Relaxed structures: Nb5VW4

Films of Nb5VW4 with (101) faces were cut to different thicknesses. Each has the bulk's composition, and bare surfaces. Indices refer to the conventional cell of the ordered crystal (P4/mmm). On the cubic axes of the simpler crystal in which V and W aren't told apart, (101) is of the type {510}. The in-plane lattice was held at the bulk's, and all atoms relaxed.

Nb5VW4 (P4/mmm), relaxed in r2SCAN+rVV10:
{"group": "P4/mmm", "cell": {"a": 3.21, "c": 16.009}, "sites": [["Nb", "1a", 0, 0, 0], ["Nb", "2g", 0, 0, 0.2016], ["Nb", "2g", 0, 0, 0.4024], ["V", "1d", 0.5, 0.5, 0.5], ["W", "2h", 0.5, 0.5, 0.1009], ["W", "2h", 0.5, 0.5, 0.3031]]}

The (101) surface of Nb5VW4 (P4/mmm), 6.3 Å film, relaxed in r2SCAN:
20
Lattice="16.3709 0 0 0 3.2184 0 0 0 18.6613" pbc="T T F"
Nb 9.173 0 6.705
W 1.622 1.609 6.792
Nb 12.716 0 7.051
W 4.101 1.609 7.196
Nb 15.893 0 7.736
V 7.583 1.609 7.924
W 10.616 1.609 8.212
Nb 2.5 0 8.705
W 13.903 1.609 8.819
Nb 5.627 0 8.908
Nb 8.835 0 9.754
W 0.56 1.609 9.842
Nb 11.963 0 9.956
W 3.847 1.609 10.45
V 6.88 1.609 10.737
Nb 14.941 0 10.925
W 10.362 1.609 11.465
Nb 1.746 0 11.61
W 12.84 1.609 11.869
Nb 5.29 0 11.956

The (101) surface of Nb5VW4 (P4/mmm), 6.3 Å film, relaxed in PBEsol:
20
Lattice="16.2277 0 0 0 3.1986 0 0 0 18.6613" pbc="T T F"
Nb 9.089 0 6.708
W 1.616 1.599 6.806
Nb 12.596 0 7.066
W 4.103 1.599 7.213
Nb 15.756 0 7.749
V 7.506 1.599 7.912
W 10.517 1.599 8.217
Nb 2.487 0 8.706
W 13.776 1.599 8.834
Nb 5.59 0 8.932
Nb 8.747 0 9.729
W 0.56 1.599 9.828
Nb 11.849 0 9.956
W 3.82 1.599 10.445
V 6.831 1.599 10.749
Nb 14.808 0 10.912
W 10.233 1.599 11.448
Nb 1.74 0 11.595
W 12.72 1.599 11.856
Nb 5.247 0 11.953

The (101) surface of Nb5VW4 (P4/mmm), 6.3 Å film, relaxed in r2SCAN+rVV10:
20
Lattice="16.3276 0 0 0 3.2103 0 0 0 18.6613" pbc="T T F"
Nb 9.152 0 6.706
W 1.616 1.605 6.788
Nb 12.672 0 7.055
W 4.096 1.605 7.19
Nb 15.847 0 7.738
V 7.555 1.605 7.92
W 10.587 1.605 8.221
Nb 2.496 0 8.698
W 13.863 1.605 8.827
Nb 5.616 0 8.911
Nb 8.808 0 9.751
W 0.562 1.605 9.834
Nb 11.929 0 9.963
W 3.838 1.605 10.44
V 6.87 1.605 10.742
Nb 14.905 0 10.923
W 10.329 1.605 11.471
Nb 1.753 0 11.606
W 12.809 1.605 11.873
Nb 5.272 0 11.955

The (101) surface of Nb5VW4 (P4/mmm), 9.4 Å film, relaxed in r2SCAN+rVV10:
30
Lattice="16.3276 0 0 0 3.2103 0 0 0 21.7972" pbc="T T F"
Nb 9.249 0 6.656
W 1.635 1.605 6.714
Nb 12.58 0 7.199
W 4.161 1.605 7.196
Nb 15.839 0 7.673
V 7.567 1.605 7.79
W 10.615 1.605 8.311
Nb 2.516 0 8.604
Nb 5.68 0 8.928
W 13.859 1.605 8.877
Nb 8.746 0 9.643
W 0.603 1.605 9.673
Nb 11.929 0 10.159
W 3.844 1.605 10.324
Nb 15.059 0 10.899
V 6.895 1.605 10.899
W 9.947 1.605 11.474
Nb 1.861 0 11.638
W 13.188 1.605 12.124
Nb 5.045 0 12.154
Nb 8.11 0 12.869
W 16.259 1.605 12.92
Nb 11.274 0 13.193
W 3.175 1.605 13.487
V 6.224 1.605 14.007
Nb 14.279 0 14.124
Nb 1.21 0 14.598
W 9.63 1.605 14.601
Nb 4.541 0 15.141
W 12.155 1.605 15.083

The (101) surface of Nb5VW4 (P4/mmm), 12.5 Å film, relaxed in r2SCAN:
40
Lattice="16.3709 0 0 0 3.2184 0 0 0 24.9331" pbc="T T F"
Nb 9.342 0 6.65
W 1.665 1.609 6.711
Nb 12.662 0 7.187
W 4.221 1.609 7.221
Nb 15.935 0 7.629
V 7.654 1.609 7.773
W 10.709 1.609 8.298
Nb 2.564 0 8.596
W 13.925 1.609 8.85
Nb 5.732 0 8.911
Nb 8.836 0 9.62
W 0.633 1.609 9.649
Nb 11.988 0 10.193
W 3.888 1.609 10.358
Nb 15.112 0 10.871
V 6.925 1.609 10.854
W 10.042 1.609 11.491
Nb 1.878 0 11.625
W 13.22 1.609 12.106
Nb 5.072 0 12.189
Nb 8.119 0 12.744
W 16.342 1.609 12.827
Nb 11.313 0 13.308
W 3.148 1.609 13.442
Nb 14.45 0 14.062
V 6.265 1.609 14.079
W 9.303 1.609 14.575
Nb 1.203 0 14.74
Nb 4.354 0 15.313
W 12.557 1.609 15.284
Nb 7.459 0 16.022
W 15.637 1.609 16.083
Nb 10.627 0 16.337
W 2.481 1.609 16.635
V 5.537 1.609 17.16
Nb 13.626 0 17.304
Nb 0.529 0 17.746
W 8.97 1.609 17.712
W 11.526 1.609 18.222
Nb 3.849 0 18.284

The (101) surface of Nb5VW4 (P4/mmm), 12.5 Å film, relaxed in PBEsol:
40
Lattice="16.2277 0 0 0 3.1986 0 0 0 24.9331" pbc="T T F"
Nb 9.23 0 6.686
W 1.597 1.599 6.753
Nb 12.517 0 7.217
W 4.203 1.599 7.272
Nb 15.759 0 7.655
V 7.558 1.599 7.805
W 10.59 1.599 8.331
Nb 2.524 0 8.606
Nb 5.673 0 8.947
W 13.781 1.599 8.883
Nb 8.739 0 9.64
W 0.614 1.599 9.667
Nb 11.865 0 10.209
W 3.835 1.599 10.365
Nb 14.965 0 10.879
V 6.854 1.599 10.881
W 9.948 1.599 11.506
Nb 1.855 0 11.624
W 13.102 1.599 12.116
Nb 5.024 0 12.192
Nb 8.051 0 12.741
W 16.201 1.599 12.817
Nb 11.221 0 13.309
W 3.128 1.599 13.427
Nb 14.338 0 14.054
V 6.221 1.599 14.052
W 9.24 1.599 14.569
Nb 1.21 0 14.724
Nb 4.337 0 15.293
W 12.461 1.599 15.267
Nb 7.403 0 15.986
W 15.522 1.599 16.05
Nb 10.551 0 16.327
W 2.486 1.599 16.602
V 5.517 1.599 17.128
Nb 13.544 0 17.278
Nb 0.558 0 17.716
W 8.872 1.599 17.661
Nb 3.846 0 18.247
W 11.478 1.599 18.18

The (101) surface of Nb5VW4 (P4/mmm), 12.5 Å film, relaxed in r2SCAN+rVV10:
40
Lattice="16.3276 0 0 0 3.2103 0 0 0 24.9331" pbc="T T F"
Nb 9.308 0 6.656
W 1.655 1.605 6.717
Nb 12.618 0 7.193
W 4.209 1.605 7.222
Nb 15.882 0 7.638
V 7.616 1.605 7.78
W 10.673 1.605 8.308
Nb 2.553 0 8.6
Nb 5.713 0 8.922
W 13.882 1.605 8.861
Nb 8.806 0 9.627
W 0.628 1.605 9.654
Nb 11.951 0 10.198
W 3.873 1.605 10.359
Nb 15.068 0 10.873
V 6.905 1.605 10.859
W 10.014 1.605 11.494
Nb 1.872 0 11.624
W 13.184 1.605 12.109
Nb 5.059 0 12.189
Nb 8.097 0 12.744
W 16.3 1.605 12.824
Nb 11.284 0 13.309
W 3.142 1.605 13.439
Nb 14.415 0 14.06
V 6.251 1.605 14.074
W 9.282 1.605 14.574
Nb 1.205 0 14.735
Nb 4.35 0 15.306
W 12.528 1.605 15.279
Nb 7.442 0 16.011
W 15.602 1.605 16.072
Nb 10.603 0 16.333
W 2.483 1.605 16.625
V 5.54 1.605 17.153
Nb 13.602 0 17.295
Nb 0.538 0 17.74
W 8.947 1.605 17.711
W 11.5 1.605 18.216
Nb 3.848 0 18.277
